Relaxed structures: In2GaAs3

In In2GaAs3, one Ga atom in 4 was replaced by Al or Si. All runs used one cell of 24 atoms, in which the atoms and the lattice relaxed.

In2GaAs3 (P21), relaxed in r2SCAN (VASP):
{"group": "P2_1", "cell": {"a": 5.975, "b": 5.956, "c": 9.388, "beta": 108.55}, "sites": [["As", "2a", 0.0775, 0.5181, 0.6756], ["As", "2a", 0.2289, 0, 0], ["As", "2a", 0.4018, 0.4819, 0.3243], ["Ga", "2a", 0.0801, 0.2499, 0.1603], ["In", "2a", 0.2475, 0.7501, 0.495], ["In", "2a", 0.4176, 0.25, 0.8351]]}

In2GaAs3 (P21), relaxed in PBEsol (GPAW):
{"group": "P2_1", "cell": {"a": 5.968, "b": 5.95, "c": 9.374, "beta": 108.55}, "sites": [["As", "2a", 0.0782, 0.5164, 0.6747], ["As", "2a", 0.2312, 0, 0], ["As", "2a", 0.4035, 0.4835, 0.3253], ["Ga", "2a", 0.0804, 0.25, 0.1608], ["In", "2a", 0.2476, 0.75, 0.4952], ["In", "2a", 0.4174, 0.25, 0.8348]]}

Al substituting for Ga in In2GaAs3 (P21), 1 in 4, relaxed in r2SCAN (VASP):
24
Lattice="5.9747 0.0002 5.9585 -5.9765 -0.0002 5.9602 2.9875 -8.9058 -0.0004" pbc="T T T"
Al 2.988 -7.473 1.488
In -0.003 -4.41 1.492
As 1.555 -6.021 2.87
As 4.35 -8.901 2.978
As -1.432 -2.886 3.087
In -0.001 -7.438 4.469
In 5.974 -7.441 4.469
In 2.985 -4.498 4.469
Ga 0.002 -1.427 4.472
As -4.545 -2.89 5.855
As 1.433 -2.888 5.854
As 7.6 -8.902 5.958
As -1.37 0 5.961
As -1.557 -6.019 6.067
As 4.418 -6.019 6.066
In 0.001 -4.41 7.446
In 2.989 -1.465 7.446
Ga 2.985 -7.478 7.451
In -2.99 -1.467 7.453
As 1.554 -6.017 8.833
As 1.366 -0.002 8.939
As -1.434 -2.892 9.044
In 2.989 -4.494 10.427
Ga -0.004 -1.432 10.428

Al substituting for Ga in In2GaAs3 (P21), 1 in 4, relaxed in PBEsol (GPAW):
24
Lattice="5.9638 0.0005 5.9481 -5.964 0 5.9483 2.9817 -8.8894 -0.0004" pbc="T T T"
Al 2.982 -7.455 1.486
In -0.002 -4.402 1.489
As 1.546 -6.003 2.872
As 4.354 -8.883 2.972
As -1.437 -2.89 3.072
In -0.001 -7.422 4.461
In 5.964 -7.423 4.461
In 2.98 -4.49 4.46
Ga 0.002 -1.43 4.462
As 7.574 -8.884 5.949
As -4.527 -2.892 5.851
As 1.439 -2.891 5.852
As -1.379 -0.001 5.949
As -1.546 -6.001 6.049
As 4.418 -5.998 6.046
Ga 2.981 -7.46 7.435
In 0.001 -4.402 7.433
In -2.985 -1.466 7.438
In 2.984 -1.464 7.433
As 1.545 -5.997 8.825
As 1.378 -0.001 8.922
As -1.438 -2.894 9.017
In 2.984 -4.487 10.41
Ga -0.002 -1.432 10.408

Si substituting for Ga in In2GaAs3 (P21), 1 in 4, relaxed in r2SCAN (VASP):
24
Lattice="6.0133 0.0014 5.9813 -6.0096 0.0031 5.9776 3.007 -8.8723 -0.0024" pbc="T T T"
Si 3.008 -7.446 1.493
As 1.611 -6.037 2.849
As 4.346 -8.829 2.948
As -1.426 -2.923 3.103
In 0 -7.433 4.481
In 6.013 -7.386 4.481
In 3.027 -4.473 4.478
Ga -0.025 -1.424 4.469
As 1.441 -2.87 5.849
As -4.565 -2.874 5.868
As 1.639 -8.869 5.971
As 7.671 -8.828 6.029
As -1.59 -6.03 6.13
As 4.442 -5.998 6.083
Ga 3.008 -7.453 7.473
In -0.009 -4.358 7.496
In 6.027 -4.412 7.451
In 3.015 -1.49 7.497
In -3.01 -1.444 7.452
As 1.563 -5.989 8.847
As 1.384 0 8.961
As -1.449 -2.824 9.094
In 2.99 -4.501 10.472
Ga 0.025 -1.392 10.482

Si substituting for Ga in In2GaAs3 (P21), 1 in 4, relaxed in PBEsol (GPAW):
24
Lattice="5.9858 0.0005 5.9609 -5.993 -0.0023 5.968 2.9926 -8.8513 -0.0005" pbc="T T T"
Si 2.993 -7.421 1.49
As 4.333 -8.808 2.942
As 1.593 -6.019 2.854
As -1.433 -2.936 3.092
In -0.005 -7.419 4.474
In 5.985 -7.363 4.468
In 3.012 -4.463 4.462
Ga -0.028 -1.428 4.456
As 1.437 -2.876 5.843
As -4.546 -2.884 5.867
As 7.62 -8.808 6.015
As -1.381 -0.003 5.96
As -1.583 -6.016 6.113
As 4.424 -5.978 6.057
In 6 -4.405 7.428
In -3.01 -1.443 7.436
Ga 2.988 -7.433 7.453
In -0.022 -4.344 7.481
In 3.003 -1.494 7.476
As 1.535 -5.973 8.832
As 1.385 -0.006 8.934
As -1.464 -2.824 9.068
In 2.967 -4.501 10.447
Ga 0.019 -1.394 10.458
